Relaxed structures: GaAlN2

In GaAlN2, every Al atom was replaced by Sc or In. Each began in the structure of GaAlN2, and the atoms and the lattice relaxed within its symmetry.

GaAlN2 (R-3m), relaxed in PBEsol (VASP):
{"group": "R-3m", "cell": {"a": 2.924, "c": 28.681}, "sites": [["Al", "6c", 0, 0, 0.1261], ["Ga", "6c", 0, 0, 0.3762], ["N", "3a", 0, 0, 0], ["N", "3b", 0, 0, 0.5], ["N", "6c", 0, 0, 0.2471]]}

GaInN2 (R-3m), unstable to distortion according to a learned potential, relaxed in PBEsol (VASP):
{"group": "R-3m", "cell": {"a": 3.139, "c": 30.909}, "sites": [["Ga", "6c", 0, 0, 0.3721], ["In", "6c", 0, 0, 0.1221], ["N", "3a", 0, 0, 0], ["N", "3b", 0, 0, 0.5], ["N", "6c", 0, 0, 0.2569]]}

GaScN2 (R-3m), held on the lattice of GaAlN2, relaxed in PBEsol (VASP):
{"group": "R-3m", "cell": {"a": 2.924, "c": 28.681}, "sites": [["Ga", "6c", 0, 0, 0.3737], ["N", "3a", 0, 0, 0], ["N", "3b", 0, 0, 0.5], ["N", "6c", 0, 0, 0.254], ["Sc", "6c", 0, 0, 0.1226]]}
